Relaxed structures: Hf3TiO8

One point defect at a time was put into Hf3TiO8: O vacancy (4-fold site); Hf vacancy (4-fold site); F interstitial. The perfect cell has 24 atoms. Its lattice was held, and the atoms relaxed.

A neutral Hf vacancy (4-fold site) in Hf3TiO8 (I-42m), 24-atom cell, spin-polarized, relaxed in PBEsol (VASP):
23
Lattice="5.1469 2.4923 2.4923 5.1469 -2.4923 -2.4923 0 4.9845 -4.9845" pbc="T T T"
O 3.693 3.681 -6.06
O 6.389 3.735 -6.091
O 6.003 1.565 -4.016
O 3.377 1.544 -3.757
O 1.701 3.435 -3.768
O 9.103 3.394 -3.742
O 6.696 3.798 -3.593
O 4.195 3.987 -3.514
Ti 7.718 5.06 -2.702
Hf 2.558 4.988 -2.562
Hf 0.117 2.492 -2.492
Hf 5.075 2.492 -2.492
Hf 2.558 -0.004 -2.423
Ti 7.718 -0.075 -2.283
O 4.195 0.998 -1.471
O 6.696 1.187 -1.391
O 1.701 1.55 -1.217
O 9.103 1.591 -1.243
O 3.377 3.441 -1.228
O 6.003 3.42 -0.968
Hf 5.174 0 0
O 6.389 1.249 1.106
O 3.693 1.304 1.076

A neutral F interstitial in Hf3TiO8 (I-42m), 24-atom cell, spin-polarized, relaxed in PBEsol (VASP):
25
Lattice="5.1469 2.4923 2.4923 5.1469 -2.4923 -2.4923 0 4.9845 -4.9845" pbc="T T T"
O 3.602 3.505 -6.105
O 6.145 3.592 -5.955
Hf 5.056 4.959 -4.999
Hf 0.106 4.979 -4.939
F 2.922 5.368 -4.542
O 9.316 3.479 -4.089
O 6.145 1.302 -3.933
O 3.507 1.419 -3.901
O 1.534 3.494 -3.793
O 6.793 3.664 -3.545
O 4.266 3.957 -3.408
Ti 7.579 -0.015 -2.582
Ti 7.648 4.951 -2.565
Hf 5.169 2.392 -2.548
Hf 2.539 4.877 -2.465
O 4.11 1.057 -1.46
O 6.706 1.124 -1.398
O 1.501 1.314 -1.235
O 6.063 3.437 -1.054
O 3.489 3.663 -1.012
O 9.419 1.677 -0.872
Hf 5.112 4.923 -0.121
Hf 7.664 2.461 -0.005
O 6.197 1.259 1.128
O 3.771 2.225 1.177
